Relaxed structures: TiC

Biaxial strain was applied to TiC in the (001) plane. Positive strain is tensile. The atoms and the rest of the lattice relaxed, so that the only stress is the imposed one.

TiC (Fm-3m), -1.6% biaxial strain in the (001) plane, relaxed in PBEsol:
{"group": "I4/mmm", "cell": {"a": 2.987, "c": 4.326}, "sites": [["C", "2b", 0, 0, 0.5], ["Ti", "2a", 0, 0, 0]]}

TiC (Fm-3m), -1.6% biaxial strain in the (001) plane, relaxed in r2SCAN:
{"group": "I4/mmm", "cell": {"a": 3.011, "c": 4.363}, "sites": [["C", "2b", 0, 0, 0.5], ["Ti", "2a", 0, 0, 0]]}

TiC (Fm-3m), -0.8% biaxial strain in the (001) plane, relaxed in PBEsol:
{"group": "I4/mmm", "cell": {"a": 3.011, "c": 4.31}, "sites": [["C", "2b", 0, 0, 0.5], ["Ti", "2a", 0, 0, 0]]}

TiC (Fm-3m), -0.8% biaxial strain in the (001) plane, relaxed in r2SCAN:
{"group": "I4/mmm", "cell": {"a": 3.036, "c": 4.345}, "sites": [["C", "2b", 0, 0, 0.5], ["Ti", "2a", 0, 0, 0]]}

TiC (Fm-3m), +0.8% biaxial strain in the (001) plane, relaxed in PBEsol:
{"group": "I4/mmm", "cell": {"a": 3.06, "c": 4.278}, "sites": [["C", "2b", 0, 0, 0.5], ["Ti", "2a", 0, 0, 0]]}

TiC (Fm-3m), +0.8% biaxial strain in the (001) plane, relaxed in r2SCAN:
{"group": "I4/mmm", "cell": {"a": 3.085, "c": 4.311}, "sites": [["C", "2b", 0, 0, 0.5], ["Ti", "2a", 0, 0, 0]]}

TiC (Fm-3m), +1.6% biaxial strain in the (001) plane, relaxed in PBEsol:
{"group": "I4/mmm", "cell": {"a": 3.084, "c": 4.263}, "sites": [["C", "2b", 0, 0, 0.5], ["Ti", "2a", 0, 0, 0]]}

TiC (Fm-3m), +1.6% biaxial strain in the (001) plane, relaxed in r2SCAN:
{"group": "I4/mmm", "cell": {"a": 3.109, "c": 4.295}, "sites": [["C", "2b", 0, 0, 0.5], ["Ti", "2a", 0, 0, 0]]}

TiC (Fm-3m), +1.6% biaxial strain in the (001) plane, other dimensions held, relaxed in PBEsol:
{"group": "I4/mmm", "cell": {"a": 3.084, "c": 4.293}, "sites": [["C", "2b", 0, 0, 0.5], ["Ti", "2a", 0, 0, 0]]}

TiC (Fm-3m), +1.6% biaxial strain in the (001) plane, other dimensions held, relaxed in r2SCAN:
{"group": "I4/mmm", "cell": {"a": 3.109, "c": 4.328}, "sites": [["C", "2b", 0, 0, 0.5], ["Ti", "2a", 0, 0, 0]]}
